Relaxed structures: VRh

A uniaxial stress strained VRh along [100]. Positive strain is tensile. The atoms and the rest of the lattice relaxed, so that the only stress is the imposed one.

VRh (P4/mmm), relaxed in LDA (GPAW):
{"group": "P4/mmm", "cell": {"a": 2.679, "c": 3.599}, "sites": [["Rh", "1d", 0.5, 0.5, 0.5], ["V", "1a", 0, 0, 0]]}

VRh (P4/mmm), relaxed in r2SCAN+SOC (our DFT code):
{"group": "P4/mmm", "cell": {"a": 2.717, "c": 3.63}, "sites": [["Rh", "1d", 0.5, 0.5, 0.5], ["V", "1a", 0, 0, 0]]}

VRh (P4/mmm), relaxed in HISS (our DFT code):
{"group": "P4/mmm", "cell": {"a": 2.682, "c": 3.63}, "sites": [["Rh", "1d", 0.5, 0.5, 0.5], ["V", "1a", 0, 0, 0]]}

VRh (P4/mmm), relaxed in HSE06 (our DFT code):
{"group": "P4/mmm", "cell": {"a": 2.693, "c": 3.633}, "sites": [["Rh", "1d", 0.5, 0.5, 0.5], ["V", "1a", 0, 0, 0]]}

VRh (P4/mmm), relaxed in optB88-vdW (CP2K):
{"group": "P4/mmm", "cell": {"a": 2.734, "c": 3.66}, "sites": [["Rh", "1d", 0.5, 0.5, 0.5], ["V", "1a", 0, 0, 0]]}

VRh (P4/mmm), -1% uniaxial strain along [100], relaxed in r2SCAN (our DFT code):
{"group": "Pmmm", "cell": {"a": 2.692, "b": 2.719, "c": 3.644}, "sites": [["Rh", "1h", 0.5, 0.5, 0.5], ["V", "1a", 0, 0, 0]]}

VRh (P4/mmm), -1% uniaxial strain along [100], relaxed in PBEsol (VASP):
{"group": "Pmmm", "cell": {"a": 2.674, "b": 2.701, "c": 3.636}, "sites": [["Rh", "1h", 0.5, 0.5, 0.5], ["V", "1a", 0, 0, 0]]}

VRh (P4/mmm), -1% uniaxial strain along [100], relaxed in LDA (GPAW):
{"group": "Pmmm", "cell": {"a": 2.653, "b": 2.681, "c": 3.617}, "sites": [["Rh", "1h", 0.5, 0.5, 0.5], ["V", "1a", 0, 0, 0]]}

VRh (P4/mmm), -1% uniaxial strain along [100], relaxed in r2SCAN+SOC (our DFT code):
{"group": "Pmmm", "cell": {"a": 2.69, "b": 2.719, "c": 3.647}, "sites": [["Rh", "1h", 0.5, 0.5, 0.5], ["V", "1a", 0, 0, 0]]}

VRh (P4/mmm), -1% uniaxial strain along [100], relaxed in HISS (our DFT code):
{"group": "Pmmm", "cell": {"a": 2.655, "b": 2.687, "c": 3.642}, "sites": [["Rh", "1h", 0.5, 0.5, 0.5], ["V", "1a", 0, 0, 0]]}

VRh (P4/mmm), -1% uniaxial strain along [100], relaxed in HSE06 (our DFT code):
{"group": "Pmmm", "cell": {"a": 2.666, "b": 2.697, "c": 3.646}, "sites": [["Rh", "1h", 0.5, 0.5, 0.5], ["V", "1a", 0, 0, 0]]}

VRh (P4/mmm), -1% uniaxial strain along [100], relaxed in optB88-vdW (CP2K):
{"group": "Pmmm", "cell": {"a": 2.707, "b": 2.735, "c": 3.678}, "sites": [["Rh", "1h", 0.5, 0.5, 0.5], ["V", "1a", 0, 0, 0]]}

VRh (P4/mmm), +1% uniaxial strain along [100], relaxed in r2SCAN (our DFT code):
{"group": "Pmmm", "cell": {"a": 2.718, "b": 2.746, "c": 3.606}, "sites": [["Rh", "1h", 0.5, 0.5, 0.5], ["V", "1a", 0, 0, 0]]}

VRh (P4/mmm), +1% uniaxial strain along [100], relaxed in PBEsol (VASP):
{"group": "Pmmm", "cell": {"a": 2.702, "b": 2.728, "c": 3.596}, "sites": [["Rh", "1h", 0.5, 0.5, 0.5], ["V", "1a", 0, 0, 0]]}

VRh (P4/mmm), +1% uniaxial strain along [100], relaxed in LDA (GPAW):
{"group": "Pmmm", "cell": {"a": 2.679, "b": 2.706, "c": 3.581}, "sites": [["Rh", "1h", 0.5, 0.5, 0.5], ["V", "1a", 0, 0, 0]]}

VRh (P4/mmm), +1% uniaxial strain along [100], relaxed in r2SCAN+SOC (our DFT code):
{"group": "Pmmm", "cell": {"a": 2.715, "b": 2.744, "c": 3.612}, "sites": [["Rh", "1h", 0.5, 0.5, 0.5], ["V", "1a", 0, 0, 0]]}

VRh (P4/mmm), +1% uniaxial strain along [100], relaxed in HISS (our DFT code):
{"group": "Pmmm", "cell": {"a": 2.678, "b": 2.709, "c": 3.615}, "sites": [["Rh", "1h", 0.5, 0.5, 0.5], ["V", "1a", 0, 0, 0]]}

VRh (P4/mmm), +1% uniaxial strain along [100], relaxed in HSE06 (our DFT code):
{"group": "Pmmm", "cell": {"a": 2.69, "b": 2.72, "c": 3.618}, "sites": [["Rh", "1h", 0.5, 0.5, 0.5], ["V", "1a", 0, 0, 0]]}

VRh (P4/mmm), +1% uniaxial strain along [100], relaxed in optB88-vdW (CP2K):
{"group": "Pmmm", "cell": {"a": 2.733, "b": 2.761, "c": 3.641}, "sites": [["Rh", "1h", 0.5, 0.5, 0.5], ["V", "1a", 0, 0, 0]]}

VRh (P4/mmm), +2% uniaxial strain along [100], relaxed in r2SCAN (our DFT code):
{"group": "Pmmm", "cell": {"a": 2.715, "b": 2.774, "c": 3.591}, "sites": [["Rh", "1h", 0.5, 0.5, 0.5], ["V", "1a", 0, 0, 0]]}

VRh (P4/mmm), +2% uniaxial strain along [100], relaxed in PBEsol (VASP):
{"group": "Pmmm", "cell": {"a": 2.7, "b": 2.755, "c": 3.578}, "sites": [["Rh", "1h", 0.5, 0.5, 0.5], ["V", "1a", 0, 0, 0]]}

VRh (P4/mmm), +2% uniaxial strain along [100], relaxed in LDA (GPAW):
{"group": "Pmmm", "cell": {"a": 2.679, "b": 2.733, "c": 3.562}, "sites": [["Rh", "1h", 0.5, 0.5, 0.5], ["V", "1a", 0, 0, 0]]}

VRh (P4/mmm), +2% uniaxial strain along [100], relaxed in r2SCAN+SOC (our DFT code):
{"group": "Pmmm", "cell": {"a": 2.713, "b": 2.771, "c": 3.595}, "sites": [["Rh", "1h", 0.5, 0.5, 0.5], ["V", "1a", 0, 0, 0]]}

VRh (P4/mmm), +2% uniaxial strain along [100], relaxed in HISS (our DFT code):
{"group": "Pmmm", "cell": {"a": 2.674, "b": 2.736, "c": 3.6}, "sites": [["Rh", "1h", 0.5, 0.5, 0.5], ["V", "1a", 0, 0, 0]]}

VRh (P4/mmm), +2% uniaxial strain along [100], relaxed in HSE06 (our DFT code):
{"group": "Pmmm", "cell": {"a": 2.687, "b": 2.747, "c": 3.601}, "sites": [["Rh", "1h", 0.5, 0.5, 0.5], ["V", "1a", 0, 0, 0]]}

VRh (P4/mmm), +2% uniaxial strain along [100], relaxed in optB88-vdW (CP2K):
{"group": "Pmmm", "cell": {"a": 2.732, "b": 2.789, "c": 3.623}, "sites": [["Rh", "1h", 0.5, 0.5, 0.5], ["V", "1a", 0, 0, 0]]}

VRh (P4/mmm), +2% uniaxial strain along [100], other dimensions held, relaxed in r2SCAN (our DFT code):
{"group": "Pmmm", "cell": {"a": 2.719, "b": 2.774, "c": 3.624}, "sites": [["Rh", "1h", 0.5, 0.5, 0.5], ["V", "1a", 0, 0, 0]]}

VRh (P4/mmm), +2% uniaxial strain along [100], other dimensions held, relaxed in PBEsol (VASP):
{"group": "Pmmm", "cell": {"a": 2.701, "b": 2.755, "c": 3.616}, "sites": [["Rh", "1h", 0.5, 0.5, 0.5], ["V", "1a", 0, 0, 0]]}

VRh (P4/mmm), +2% uniaxial strain along [100], other dimensions held, relaxed in LDA (GPAW):
{"group": "Pmmm", "cell": {"a": 2.679, "b": 2.733, "c": 3.599}, "sites": [["Rh", "1h", 0.5, 0.5, 0.5], ["V", "1a", 0, 0, 0]]}

VRh (P4/mmm), +2% uniaxial strain along [100], other dimensions held, relaxed in r2SCAN+SOC (our DFT code):
{"group": "Pmmm", "cell": {"a": 2.717, "b": 2.771, "c": 3.63}, "sites": [["Rh", "1h", 0.5, 0.5, 0.5], ["V", "1a", 0, 0, 0]]}

VRh (P4/mmm), +2% uniaxial strain along [100], other dimensions held, relaxed in HISS (our DFT code):
{"group": "Pmmm", "cell": {"a": 2.682, "b": 2.736, "c": 3.63}, "sites": [["Rh", "1h", 0.5, 0.5, 0.5], ["V", "1a", 0, 0, 0]]}

VRh (P4/mmm), +2% uniaxial strain along [100], other dimensions held, relaxed in HSE06 (our DFT code):
{"group": "Pmmm", "cell": {"a": 2.693, "b": 2.747, "c": 3.633}, "sites": [["Rh", "1h", 0.5, 0.5, 0.5], ["V", "1a", 0, 0, 0]]}

VRh (P4/mmm), +2% uniaxial strain along [100], other dimensions held, relaxed in optB88-vdW (CP2K):
{"group": "Pmmm", "cell": {"a": 2.734, "b": 2.789, "c": 3.66}, "sites": [["Rh", "1h", 0.5, 0.5, 0.5], ["V", "1a", 0, 0, 0]]}
